Relaxed structures: Ag2SnSTe2

In Ag2SnSTe2, a fraction x of the Sn atoms was replaced by Si. Every composition used one cell of 12 atoms with 2 of these sites, and the atoms and the lattice relaxed.

Ag2SnSTe2 (Cmc21), relaxed in HSE06 (VASP):
{"group": "Cmc2_1", "cell": {"a": 13.531, "b": 7.6, "c": 7.087}, "sites": [["Ag", "8b", 0.1465, 0.173, 0.9996], ["S", "4a", 0, 0.3534, 0.8624], ["Sn", "4a", 0, 0.3443, 0.5018], ["Te", "8b", 0.167, 0.1791, 0.3896]]}

Ag2SnSTe2 (Cmc21), relaxed in PBEsol (VASP):
{"group": "Cmc2_1", "cell": {"a": 13.255, "b": 7.445, "c": 7.072}, "sites": [["Ag", "8b", 0.1485, 0.18, 0.9998], ["S", "4a", 0, 0.3447, 0.8699], ["Sn", "4a", 0, 0.3423, 0.5061], ["Te", "8b", 0.1698, 0.1702, 0.3835]]}

Ag2SnSTe2 (Cmc21), relaxed in MS-B86bl (VASP):
{"group": "Cmc2_1", "cell": {"a": 13.41, "b": 7.57, "c": 7.173}, "sites": [["Ag", "8b", 0.1518, 0.1733, 0.0023], ["S", "4a", 0, 0.3456, 0.866], ["Sn", "4a", 0, 0.3467, 0.5037], ["Te", "8b", 0.1683, 0.1737, 0.3841]]}

Ag4SnSiS2Te4 (Cm), relaxed in PBEsol (VASP):
{"group": "Cm", "cell": {"a": 7.262, "b": 13.037, "c": 6.959, "beta": 92.99}, "sites": [["Ag", "4b", 0.1761, 0.1496, 0.5024], ["Ag", "4b", 0.3285, 0.3611, 0.0027], ["S", "2a", 0.1587, 0.5, 0.8205], ["S", "2a", 0.3586, 0, 0.3879], ["Si", "2a", 0.1456, 0.5, 0.5012], ["Sn", "2a", 0.3622, 0, 0.006], ["Te", "4b", 0.1773, 0.1728, 0.8914], ["Te", "4b", 0.3056, 0.3425, 0.3884]]}

Ag4SnSiS2Te4 (Cm), relaxed in r2SCAN (VASP):
{"group": "Cm", "cell": {"a": 7.398, "b": 13.282, "c": 6.953, "beta": 92.38}, "sites": [["Ag", "4b", 0.1695, 0.1482, 0.4991], ["Ag", "4b", 0.3363, 0.3635, 0.0028], ["S", "2a", 0.1525, 0.5, 0.8216], ["S", "2a", 0.3648, 0, 0.382], ["Si", "2a", 0.1431, 0.5, 0.5009], ["Sn", "2a", 0.358, 0, 0.0009], ["Te", "4b", 0.1852, 0.1718, 0.895], ["Te", "4b", 0.2998, 0.3449, 0.3929]]}

Ag4SnSiS2Te4 (Cm), relaxed in MS-B86bl (VASP):
{"group": "Cm", "cell": {"a": 7.413, "b": 13.237, "c": 7.023, "beta": 92.17}, "sites": [["Ag", "4b", 0.1721, 0.1552, 0.5025], ["Ag", "4b", 0.3311, 0.3562, 0.0036], ["S", "2a", 0.1551, 0.5, 0.8205], ["S", "2a", 0.3669, 0, 0.3856], ["Si", "2a", 0.1448, 0.5, 0.5023], ["Sn", "2a", 0.3572, 0, 0.0015], ["Te", "4b", 0.1775, 0.1713, 0.8914], ["Te", "4b", 0.3074, 0.3453, 0.3902]]}

Ag2SiSTe2 (Cmc21), relaxed in MS-B86bl (VASP):
{"group": "Cmc2_1", "cell": {"a": 13.108, "b": 7.382, "c": 6.697}, "sites": [["Ag", "8b", 0.1432, 0.162, 0.9982], ["S", "4a", 0, 0.3696, 0.8441], ["Si", "4a", 0, 0.3635, 0.4973], ["Te", "8b", 0.1584, 0.1998, 0.4024]]}
